Orthorhombic Cs2Y2MgZnSe6 from first principles

Cs2Y2MgZnSe6 was built from CsYZnSe3 (Cmcm) by replacing 50% of the Zn by Mg in an ordered pattern.

Structure relaxed by r2SCAN in our DFT code. Also run on that structure: the hybrid HSE06 (our DFT code). Relaxed separately: PBEsol (our DFT code) and the machine-learned potential PET-OMAD-S.

Computing times, on virtual CPUs of a shared Intel Xeon server
Method | k-points | One run
r2SCAN (our DFT code) | 6×6×2 | 3.3 min on 2 CPUs
PBEsol (our DFT code) | 6×6×2 | 2.4 min on 2 CPUs
r2SCAN+D3(BJ)-ATM+SOC (our DFT code) | 6×6×2 | 3.3 min on 4 CPUs
HSE06 (our DFT code) | 3×3×1 | 2.5 min on 1 CPU
DD-r2SCANH (VASP) | 3×3×1 | not given
PET-OMAD-S | n/a | under 1 s on 1 CPU
One run is the wall time to compute the 12-atom cell from scratch, at fixed geometry with those k-points, plus any analysis of its bands, orbitals and charges, which differs between methods. One run of DD-r2SCANH (VASP) leaves out the run for its permittivity.

The crystal is orthorhombic (Amm2). Its primitive cell in extended XYZ format, in Å:
12
Lattice="-4.2046 0 0 -2.1023 8.033 0 0 0 -11.0911" pbc="T T T"
Mg -2.102 0.619 -8.318
Zn -4.205 7.399 -2.773
Se -2.102 7.154 -8.318
Se -4.205 0.852 -2.773
Se -4.205 6.171 -4.868
Se -2.102 1.876 -6.133
Se -2.102 1.876 -10.504
Se -4.205 6.171 -0.678
Y -4.205 0.005 -0.048
Y -4.205 0.005 -5.497
Cs -4.205 4.162 -8.318
Cs -2.102 3.874 -2.773

Y has 6 Se at 2.85 to 2.96 Å.

Property | r2SCAN | HSE06 | PBEsol | PET-OMAD-S
Band gap (eV) | 2.78 | 3.26 | 2.19 | n/a
Formation energy (eV/atom) | −1.760 | n/a | −1.504 | −1.508
Volume per atom (Å³) | 31.22 | n/a | 29.86 | 29.80
Mean static permittivity | 10.6 | n/a | 11.7 | n/a
Bulk modulus (GPa) | n/a | n/a | 25 | 25
Harmonic-mean electron mass (m_e) | 0.608 | n/a | 0.549 | n/a
Harmonic-mean hole mass (m_e) | 0.60 | n/a | 0.50 | n/a
Mean electronic permittivity | 4.69 | n/a | 5.43 | n/a
Shear modulus (GPa) | n/a | n/a | 15 | 15

In r2SCAN the gap is indirect; the valence edge is mainly Se p; the conduction edge is mainly Y d.

At 0 K, r2SCAN finds no imaginary vibration at the zone centre.